Relaxed structures: Al2TeS4

Shear strain was applied to Al2TeS4 between [010] and [100]. The strain is the decrease of the right angle between them, in hundredths of a radian. Indices refer to the conventional cell of the ordered crystal (C2/m). Only the atoms relaxed in the strained cells.

Al2TeS4 (C2/m), relaxed in HSE06+D3 (VASP):
{"group": "C2/m", "cell": {"a": 12.528, "b": 3.708, "c": 9.141, "beta": 126.88}, "sites": [["Al", "4i", 0.1291, 0.5, 0.3984], ["S", "4i", 0.0713, 0.5, 0.8631], ["S", "4i", 0.1775, 0, 0.5788], ["Te", "2a", 0, 0, 0]]}

Al2TeS4 (C2/m), +1.5% shear strain between [010] and [100], relaxed in HSE06+D3 (VASP):
{"group": "P-1", "cell": {"a": 3.709, "b": 6.506, "c": 7.581, "alpha": 80.5, "beta": 75.94, "gamma": 74.3}, "sites": [["Al", "2i", 0.3672, 0.8599, 0.3984], ["S", "2i", 0.1827, 0.2239, 0.4212], ["S", "2i", 0.4353, 0.2795, 0.863], ["Te", "1a", 0, 0, 0]]}

Al2TeS4 (C2/m), +1.5% shear strain between [010] and [100], relaxed in rev-vdW-DF2 (VASP):
{"group": "P-1", "cell": {"a": 3.741, "b": 6.285, "c": 7.458, "alpha": 79.84, "beta": 75.57, "gamma": 73.55}, "sites": [["Al", "2i", 0.3717, 0.8497, 0.3995], ["S", "2i", 0.182, 0.233, 0.4132], ["S", "2i", 0.4224, 0.3023, 0.8659], ["Te", "1a", 0, 0, 0]]}

Al2TeS4 (C2/m), +1.5% shear strain between [010] and [100], relaxed in r2SCAN+D3(BJ) (VASP):
{"group": "P-1", "cell": {"a": 3.721, "b": 6.3, "c": 7.496, "alpha": 80.09, "beta": 75.73, "gamma": 73.69}, "sites": [["Al", "2i", 0.37, 0.8527, 0.4], ["S", "2i", 0.1809, 0.2307, 0.4175], ["S", "2i", 0.4273, 0.2952, 0.863], ["Te", "1a", 0, 0, 0]]}

Al2TeS4 (C2/m), +3% shear strain between [010] and [100], relaxed in HSE06+D3 (VASP):
{"group": "P-1", "cell": {"a": 3.709, "b": 6.48, "c": 7.578, "alpha": 80.69, "beta": 76.03, "gamma": 75.1}, "sites": [["Al", "2i", 0.3635, 0.8599, 0.3984], ["S", "2i", 0.1878, 0.2239, 0.4212], ["S", "2i", 0.4419, 0.2795, 0.863], ["Te", "1a", 0, 0, 0]]}

Al2TeS4 (C2/m), +3% shear strain between [010] and [100], relaxed in rev-vdW-DF2 (VASP):
{"group": "P-1", "cell": {"a": 3.741, "b": 6.259, "c": 7.455, "alpha": 80.03, "beta": 75.66, "gamma": 74.34}, "sites": [["Al", "2i", 0.368, 0.8497, 0.3996], ["S", "2i", 0.187, 0.233, 0.4132], ["S", "2i", 0.4289, 0.3022, 0.8659], ["Te", "1a", 0, 0, 0]]}

Al2TeS4 (C2/m), +3% shear strain between [010] and [100], relaxed in r2SCAN+D3(BJ) (VASP):
{"group": "P-1", "cell": {"a": 3.721, "b": 6.274, "c": 7.493, "alpha": 80.28, "beta": 75.82, "gamma": 74.48}, "sites": [["Al", "2i", 0.3663, 0.8527, 0.4], ["S", "2i", 0.186, 0.2308, 0.4175], ["S", "2i", 0.4338, 0.2951, 0.863], ["Te", "1a", 0, 0, 0]]}

Al2TeS4 (C2/m), +4.5% shear strain between [010] and [100], relaxed in HSE06+D3 (VASP):
{"group": "P-1", "cell": {"a": 3.71, "b": 6.454, "c": 7.575, "alpha": 80.88, "beta": 76.12, "gamma": 75.9}, "sites": [["Al", "2i", 0.3598, 0.8598, 0.3984], ["S", "2i", 0.193, 0.224, 0.4213], ["S", "2i", 0.4485, 0.2796, 0.8631], ["Te", "1a", 0, 0, 0]]}

Al2TeS4 (C2/m), +4.5% shear strain between [010] and [100], relaxed in rev-vdW-DF2 (VASP):
{"group": "P-1", "cell": {"a": 3.742, "b": 6.233, "c": 7.452, "alpha": 80.22, "beta": 75.75, "gamma": 75.13}, "sites": [["Al", "2i", 0.3643, 0.8496, 0.3995], ["S", "2i", 0.1919, 0.2331, 0.4133], ["S", "2i", 0.4354, 0.3021, 0.866], ["Te", "1a", 0, 0, 0]]}

Al2TeS4 (C2/m), +4.5% shear strain between [010] and [100], relaxed in r2SCAN+D3(BJ) (VASP):
{"group": "P-1", "cell": {"a": 3.722, "b": 6.248, "c": 7.49, "alpha": 80.47, "beta": 75.9, "gamma": 75.27}, "sites": [["Al", "2i", 0.3627, 0.8526, 0.4], ["S", "2i", 0.191, 0.2308, 0.4176], ["S", "2i", 0.4403, 0.2951, 0.8631], ["Te", "1a", 0, 0, 0]]}
